Zr2PdPt3Si4 (C222)

This crystal was built from ZrNi2Si2 (I4/mmm) by replacing Ni by Pt, then replacing 25% of the Pt by Pd in an ordered pattern.

We optimised the atoms and lattice with plane-wave r2SCAN in VASP, keeping the symmetry. For comparison we relaxed it with the machine-learned potential MACE-MPA-0.

Computing times, on virtual CPUs of a shared Intel Xeon server
Method | k-points | One run
r2SCAN (VASP) | 8×8×8 | 3.6 min on 4 CPUs
MACE-MPA-0 | n/a | under 1 s on 1 CPU
One run is the wall time to compute the 10-atom cell from scratch, at fixed geometry with those k-points, plus any analysis of its bands, orbitals and charges, which differs between methods.

The density of states is a broadened average over interpolated bands, and can be 20% or more from the value at the Fermi level itself. The k-mesh alone changes the proportions of a cell here by 2.8%, so axial ratios and single lattice constants are uncertain by about that much.

data_Zr2PdPt3Si4
_symmetry_space_group_name_H-M 'C222'
_symmetry_Int_Tables_number 21
_cell_length_a 5.632
_cell_length_b 10.123
_cell_length_c 5.611
_cell_angle_alpha 90
_cell_angle_beta 90
_cell_angle_gamma 90
loop_
_atom_site_label
_atom_site_fract_x
_atom_site_fract_y
_atom_site_fract_z
Si1 0.2517 0.1382 0.2512
Pd1 0 0.5 0.5
Pt1 0 0 0
Pt2 0 0.5 0
Pt3 0 0 0.5
Zr1 0.25 0.25 0.7493

Formation energy (eV/atom): r2SCAN gives −0.874, MACE-MPA-0 gives −0.859
Volume per atom (Å³): r2SCAN gives 15.99, MACE-MPA-0 gives 15.90
Bulk modulus (GPa): MACE-MPA-0 gives 180
Density of states within 0.4 eV of E_F (states/eV per atom): r2SCAN gives 0.52

It has no band gap in r2SCAN, and the states at the Fermi level are mainly Pt d and Zr d.

At 0 K, MACE-MPA-0 finds no imaginary vibration in a supercell of 80 atoms. Its r2SCAN energy of mixing from ZrPt2Si2 and ZrPd2Si2 in the I4/mmm structure is −7 meV/atom.